Relaxed structures: Zr4VCN4

In Zr4VCN4, one Zr atom in 12 (site 4 of 4) was replaced by Ti, Sn or Hf. All runs used one cell of 30 atoms, in which the atoms and the lattice relaxed.

Zr4VCN4 (Cm), relaxed in r2SCAN:
{"group": "Cm", "cell": {"a": 5.556, "b": 3.209, "c": 13.06, "beta": 98.15}, "sites": [["C", "2a", 0.1947, 0, 0.5842], ["N", "2a", 0.0986, 0.5, 0.7959], ["N", "2a", 0.3023, 0.5, 0.4071], ["N", "2a", 0.4033, 0, 0.2097], ["N", "2a", 0.4999, 0.5, 0.9997], ["V", "2a", 0.0008, 0.5, 0.5023], ["Zr", "2a", 0.1045, 0, 0.3132], ["Zr", "2a", 0.2007, 0.5, 0.1027], ["Zr", "2a", 0.3, 0, 0.8995], ["Zr", "2a", 0.3951, 0.5, 0.6856]]}

Zr4VCN4 (Cm), relaxed in PBEsol:
{"group": "Cm", "cell": {"a": 5.508, "b": 3.182, "c": 12.972, "beta": 98.13}, "sites": [["C", "2a", 0.1945, 0, 0.5835], ["N", "2a", 0, 0, 0.0002], ["N", "2a", 0.0983, 0.5, 0.795], ["N", "2a", 0.3031, 0.5, 0.4093], ["N", "2a", 0.4032, 0, 0.2094], ["V", "2a", 0.0003, 0.5, 0.501], ["Zr", "2a", 0.1044, 0, 0.3129], ["Zr", "2a", 0.2009, 0.5, 0.1032], ["Zr", "2a", 0.2999, 0, 0.899], ["Zr", "2a", 0.3954, 0.5, 0.6865]]}

Zr4VCN4 (Cm), relaxed in HSE06:
{"group": "Cm", "cell": {"a": 5.53, "b": 3.194, "c": 12.958, "beta": 98.17}, "sites": [["C", "2a", 0.3053, 0.5, 0.4159], ["N", "2a", 0.0002, 0, 0.0006], ["N", "2a", 0.0964, 0.5, 0.7892], ["N", "2a", 0.1975, 0, 0.5925], ["N", "2a", 0.4015, 0, 0.2044], ["V", "2a", 0.4993, 0, 0.4982], ["Zr", "2a", 0.1052, 0, 0.3156], ["Zr", "2a", 0.1999, 0.5, 0.1], ["Zr", "2a", 0.2993, 0, 0.8977], ["Zr", "2a", 0.3953, 0.5, 0.6858]]}

Ti substituting for Zr (site 4 of 4) in Zr4VCN4 (Cm), 1 in 12, relaxed in r2SCAN:
30
Lattice="-4.7939 -2.7678 0.0002 4.7946 -2.769 -0.0001 1.5976 0.9224 12.8536" pbc="T T T"
N -4.766 -2.751 0.046
N -1.626 -2.752 0.046
N 1.598 -2.801 0.046
Ti -3.198 -1.846 1.286
Zr 0.001 -1.845 1.327
Zr 3.198 -1.846 1.327
N 0.024 -3.706 2.655
N -1.622 -0.937 2.654
N 1.598 -0.895 2.655
Zr -1.607 -2.763 3.995
Zr 1.598 -2.78 3.995
Zr 0.009 0.005 3.997
N -3.195 -1.845 5.215
N 0 -1.845 5.216
N 3.196 -1.846 5.216
V -0.01 -3.685 6.444
V -1.588 -0.917 6.447
V 1.598 -0.935 6.444
C -1.598 -2.768 7.507
C 1.598 -2.768 7.507
C 0 0 7.507
Zr -3.197 -1.846 8.817
Zr 0.001 -1.846 8.825
Zr 3.197 -1.845 8.825
N 0.001 -3.692 10.245
N 1.598 -0.922 10.245
N -1.599 -0.923 10.256
Zr -1.6 -2.765 11.594
Zr 1.601 -2.772 11.594
Zr -0.003 -0.002 11.595

Ti substituting for Zr (site 4 of 4) in Zr4VCN4 (Cm), 1 in 12, relaxed in PBEsol:
30
Lattice="-4.7511 -2.743 0.0002 4.7521 -2.7448 -0.0001 1.5834 0.9142 12.7714" pbc="T T T"
N 1.584 -2.782 0.052
N -4.718 -2.724 0.053
N -1.616 -2.725 0.052
Ti -3.167 -1.828 1.291
Zr 0.001 -1.829 1.323
Zr 3.169 -1.829 1.323
N 0.031 -3.676 2.63
N -1.615 -0.932 2.629
N 1.583 -0.88 2.63
Zr 1.584 -2.753 3.965
Zr -1.591 -2.74 3.965
Zr 0.006 0.004 3.966
N -3.167 -1.829 5.21
N 0 -1.829 5.212
N 3.168 -1.83 5.212
V -0.01 -3.652 6.385
V -1.574 -0.909 6.387
V 1.585 -0.927 6.385
C 0 0 7.45
C -1.584 -2.744 7.45
C 1.584 -2.744 7.45
Zr -3.168 -1.829 8.773
Zr 0.001 -1.829 8.78
Zr 3.168 -1.829 8.78
N 0.001 -3.659 10.169
N -1.585 -0.915 10.179
N 1.584 -0.914 10.169
Zr -1.585 -2.742 11.513
Zr 1.585 -2.746 11.513
Zr -0.002 -0.001 11.514

Ti substituting for Zr (site 4 of 4) in Zr4VCN4 (Cm), 1 in 12, relaxed in HSE06:
30
Lattice="-4.7774 -2.7582 -0.0018 4.7771 -2.7577 0.0009 1.5961 0.9215 12.7432" pbc="T T T"
N 1.589 -2.796 0.049
N -4.761 -2.749 0.025
N -1.627 -2.741 0.049
Ti -3.273 -1.89 1.259
Zr 3.226 -1.86 1.312
Zr 0.002 -1.793 1.311
N 0.032 -3.702 2.639
N 1.587 -0.879 2.64
N -1.6 -0.924 2.652
Zr 1.6 -2.765 3.959
Zr -1.595 -2.748 3.958
Zr 0.016 0.009 4.029
N -3.168 -1.829 5.175
N 0.005 -1.847 5.172
N 3.18 -1.83 5.173
V -0.014 -3.651 6.382
V -1.583 -0.914 6.382
V 1.608 -0.944 6.382
C -1.588 -2.758 7.445
C 1.595 -2.754 7.446
C 0.002 0.001 7.432
Zr -3.184 -1.839 8.705
Zr 0.002 -1.839 8.735
Zr 3.186 -1.836 8.736
N 0.004 -3.677 10.153
N -1.587 -0.917 10.162
N 1.595 -0.916 10.154
Zr 1.603 -2.791 11.499
Zr -1.616 -2.733 11.499
Zr 0.034 0.02 11.5

Sn substituting for Zr (site 4 of 4) in Zr4VCN4 (Cm), 1 in 12, relaxed in r2SCAN:
30
Lattice="-4.8321 -2.7898 0.0008 4.8318 -2.7893 -0.0004 1.609 0.929 12.9325" pbc="T T T"
N -4.783 -2.762 0.021
N -1.66 -2.76 0.022
N 1.612 -2.847 0.022
Zr 0 -1.859 1.295
Zr 3.222 -1.86 1.294
Sn -3.221 -1.86 1.408
N 0.011 -3.728 2.701
N -1.622 -0.937 2.704
N 1.609 -0.916 2.7
Zr -1.618 -2.79 4.105
Zr 1.607 -2.795 4.105
Zr 0.005 0.003 4.104
N -3.223 -1.861 5.281
N -0.001 -1.861 5.262
N 3.22 -1.859 5.262
V 0.004 -3.723 6.483
V -1.616 -0.933 6.466
V 1.61 -0.924 6.482
C -1.612 -2.79 7.559
C 1.609 -2.791 7.558
C 0 0 7.558
Zr -3.222 -1.86 8.869
Zr -0.001 -1.86 8.86
Zr 3.22 -1.86 8.86
N -0.002 -3.72 10.275
N -1.611 -0.93 10.255
N 1.609 -0.931 10.275
Zr -1.611 -2.773 11.605
Zr 1.624 -2.798 11.605
Zr -0.017 -0.01 11.602

Sn substituting for Zr (site 4 of 4) in Zr4VCN4 (Cm), 1 in 12, relaxed in PBEsol:
30
Lattice="-4.789 -2.7649 0.0008 4.7889 -2.7647 -0.0004 1.5948 0.9207 12.8803" pbc="T T T"
N 1.597 -2.804 0.002
N -4.757 -2.746 0.002
N -1.63 -2.745 0.002
Zr 0 -1.843 1.304
Zr 3.193 -1.843 1.303
Sn -3.192 -1.843 1.395
N -0.005 -3.685 2.705
N -1.592 -0.919 2.71
N 1.595 -0.926 2.705
Zr -1.605 -2.765 4.085
Zr 1.592 -2.772 4.084
Zr 0.007 0.004 4.084
N -3.193 -1.844 5.297
N -0.001 -1.844 5.277
N 3.192 -1.844 5.277
V -0.004 -3.685 6.444
V -1.592 -0.919 6.428
V 1.596 -0.925 6.444
C -1.598 -2.766 7.52
C 1.595 -2.766 7.52
C 0 0 7.52
Zr -3.194 -1.844 8.84
Zr -0.001 -1.844 8.838
Zr 3.191 -1.844 8.837
N -0.001 -3.688 10.22
N -1.597 -0.922 10.201
N 1.595 -0.922 10.219
Zr 1.61 -2.773 11.544
Zr -1.597 -2.749 11.544
Zr -0.017 -0.01 11.541

Sn substituting for Zr (site 4 of 4) in Zr4VCN4 (Cm), 1 in 12, relaxed in HSE06:
30
Lattice="-4.8092 -2.7766 0.0006 4.8085 -2.7753 -0.0003 1.6019 0.9249 12.804" pbc="T T T"
N 1.604 -2.852 0.039
N -4.743 -2.739 0.038
N -1.669 -2.737 0.039
Zr 0 -1.851 1.271
Zr 3.205 -1.85 1.271
Sn -3.206 -1.851 1.391
N 0.034 -3.723 2.665
N -1.637 -0.945 2.667
N 1.601 -0.885 2.665
Zr -1.609 -2.777 4.07
Zr 1.6 -2.78 4.07
Zr 0.004 0.002 4.071
N -3.208 -1.852 5.229
N 0 -1.852 5.212
N 3.204 -1.849 5.212
V 0.01 -3.706 6.406
V -1.616 -0.933 6.39
V 1.604 -0.914 6.406
C -1.604 -2.777 7.482
C 1.601 -2.776 7.482
C 0.001 0 7.482
Zr -3.205 -1.85 8.77
Zr 3.205 -1.854 8.76
Zr -0.004 -1.85 8.76
N -1.602 -0.925 10.149
N -0.002 -3.701 10.177
N 1.603 -0.927 10.177
Zr -1.602 -2.76 11.503
Zr 1.617 -2.783 11.503
Zr -0.016 -0.009 11.502

Hf substituting for Zr (site 4 of 4) in Zr4VCN4 (Cm), 1 in 12, relaxed in r2SCAN:
30
Lattice="-4.8089 -2.7764 0 4.8097 -2.7778 0 1.6029 0.9255 12.9119" pbc="T T T"
N -4.778 -2.759 0.021
N -1.633 -2.758 0.022
N 1.604 -2.813 0.022
Hf -3.205 -1.851 1.339
Zr 3.208 -1.853 1.321
Zr 0 -1.849 1.321
N 0.028 -3.719 2.685
N -1.631 -0.942 2.686
N 1.603 -0.894 2.685
Zr -1.601 -2.779 4.042
Zr 1.603 -2.775 4.042
Zr -0.002 -0.001 4.043
N -3.205 -1.851 5.252
N 0 -1.851 5.254
N 3.207 -1.852 5.254
V 0.001 -3.703 6.481
V -1.604 -0.926 6.48
V 1.603 -0.925 6.481
C -1.603 -2.777 7.543
C 1.604 -2.777 7.543
C 0 0 7.543
Zr -3.205 -1.85 8.855
Zr 0 -1.851 8.856
Zr 3.207 -1.852 8.856
N 0.001 -3.703 10.28
N -1.603 -0.925 10.276
N 1.603 -0.926 10.28
Zr -1.605 -2.779 11.618
Zr 1.601 -2.778 11.618
Zr 0.002 0.001 11.616

Hf substituting for Zr (site 4 of 4) in Zr4VCN4 (Cm), 1 in 12, relaxed in PBEsol:
30
Lattice="-4.7676 -2.7526 0.0002 4.7686 -2.7544 -0.0001 1.5887 0.9173 12.829" pbc="T T T"
N 1.59 -2.781 0.022
N -4.745 -2.74 0.022
N -1.612 -2.739 0.022
Hf -3.177 -1.834 1.331
Zr 0.001 -1.835 1.321
Zr 3.18 -1.837 1.32
N 0.022 -3.684 2.668
N -1.611 -0.93 2.67
N 1.589 -0.893 2.668
Zr -1.587 -2.755 4.013
Zr 1.589 -2.751 4.013
Zr -0.003 -0.002 4.013
N -3.178 -1.835 5.247
N 0 -1.836 5.249
N 3.179 -1.836 5.249
V 0.003 -3.673 6.423
V -1.591 -0.918 6.423
V 1.589 -0.916 6.423
C -1.589 -2.753 7.486
C 1.59 -2.754 7.486
C 0 0 7.486
Zr -3.178 -1.835 8.81
Zr 0 -1.836 8.809
Zr 3.179 -1.837 8.809
N 0 -3.672 10.202
N -1.589 -0.918 10.2
N 1.589 -0.918 10.202
Zr -1.59 -2.756 11.537
Zr 1.587 -2.754 11.537
Zr 0.001 0 11.535

Hf substituting for Zr (site 4 of 4) in Zr4VCN4 (Cm), 1 in 12, relaxed in HSE06:
30
Lattice="-4.787 -2.7638 0 4.7877 -2.7651 0 1.5956 0.9212 12.8182" pbc="T T T"
N 1.596 -2.798 0.015
N -4.757 -2.747 0.015
N -1.624 -2.748 0.015
Hf -3.192 -1.843 1.329
Zr 0 -1.839 1.305
Zr 3.195 -1.846 1.305
N 0.026 -3.701 2.681
N -1.62 -0.935 2.683
N 1.596 -0.892 2.681
Zr -1.593 -2.766 4.027
Zr 1.596 -2.761 4.027
Zr -0.002 -0.001 4.031
N -3.191 -1.842 5.22
N 0.001 -1.843 5.222
N 3.192 -1.843 5.222
V 0.002 -3.687 6.427
V -1.6 -0.924 6.424
V 1.596 -0.92 6.427
C -1.595 -2.765 7.486
C 1.596 -2.764 7.486
C 0 0 7.485
Zr -3.19 -1.842 8.775
Zr -0.001 -1.842 8.777
Zr 3.192 -1.845 8.777
N 0 -3.686 10.202
N -1.596 -0.922 10.193
N 1.596 -0.922 10.202
Zr -1.598 -2.763 11.537
Zr 1.596 -2.768 11.537
Zr 0.003 0.002 11.537
